Relaxed structures: HfTiS4

In HfTiS4, one Hf atom in 4 was replaced by V or Zr. All runs used one cell of 24 atoms, in which the atoms and the lattice relaxed.

V substituting for Hf in HfTiS4 (Cmmm), 1 in 4, spin-polarized, relaxed in r2SCAN (VASP):
{"group": "Immm", "cell": {"a": 8.363, "b": 8.389, "c": 14.023}, "sites": [["Hf", "2d", 0, 0.5, 0], ["Hf", "4j", 0, 0.5, 0.2559], ["S", "4e", 0.1976, 0, 0], ["S", "4f", 0.1926, 0, 0.5], ["S", "8l", 0, 0.2961, 0.1271], ["S", "8l", 0, 0.3012, 0.3857], ["S", "8m", 0.1929, 0, 0.2504], ["Ti", "4i", 0, 0, 0.1208], ["Ti", "4i", 0, 0, 0.3749], ["V", "2b", 0, 0.5, 0.5]]}

V substituting for Hf in HfTiS4 (Cmmm), 1 in 4, spin-polarized, relaxed in PBEsol (Quantum ESPRESSO):
{"group": "Immm", "cell": {"a": 8.325, "b": 8.346, "c": 13.787}, "sites": [["Hf", "2d", 0, 0.5, 0], ["Hf", "4j", 0, 0.5, 0.2568], ["S", "4e", 0.2, 0, 0], ["S", "4f", 0.1929, 0, 0.5], ["S", "8l", 0, 0.2935, 0.1275], ["S", "8l", 0, 0.2979, 0.3869], ["S", "8m", 0.1938, 0, 0.2499], ["Ti", "4i", 0, 0, 0.1199], ["Ti", "4i", 0, 0, 0.3741], ["V", "2b", 0, 0.5, 0.5]]}

Zr substituting for Hf in HfTiS4 (Cmmm), 1 in 4, relaxed in r2SCAN (VASP):
{"group": "Immm", "cell": {"a": 8.405, "b": 8.464, "c": 14.301}, "sites": [["Hf", "2d", 0, 0.5, 0], ["Hf", "4j", 0, 0.5, 0.2495], ["S", "4e", 0.1892, 0, 0], ["S", "4f", 0.1908, 0, 0.5], ["S", "8l", 0, 0.2952, 0.3735], ["S", "8l", 0, 0.2965, 0.1248], ["S", "8m", 0.1912, 0, 0.2499], ["Ti", "4i", 0, 0, 0.1252], ["Ti", "4i", 0, 0, 0.3748], ["Zr", "2b", 0, 0.5, 0.5]]}

Zr substituting for Hf in HfTiS4 (Cmmm), 1 in 4, relaxed in PBEsol (Quantum ESPRESSO):
{"group": "Immm", "cell": {"a": 8.371, "b": 8.438, "c": 14.051}, "sites": [["Hf", "2d", 0, 0.5, 0], ["Hf", "4j", 0, 0.5, 0.2499], ["S", "4e", 0.1906, 0, 0], ["S", "4f", 0.1916, 0, 0.5], ["S", "8l", 0, 0.2927, 0.3745], ["S", "8l", 0, 0.2935, 0.125], ["S", "8m", 0.1918, 0, 0.2499], ["Ti", "4i", 0, 0, 0.1249], ["Ti", "4i", 0, 0, 0.3748], ["Zr", "2b", 0, 0.5, 0.5]]}
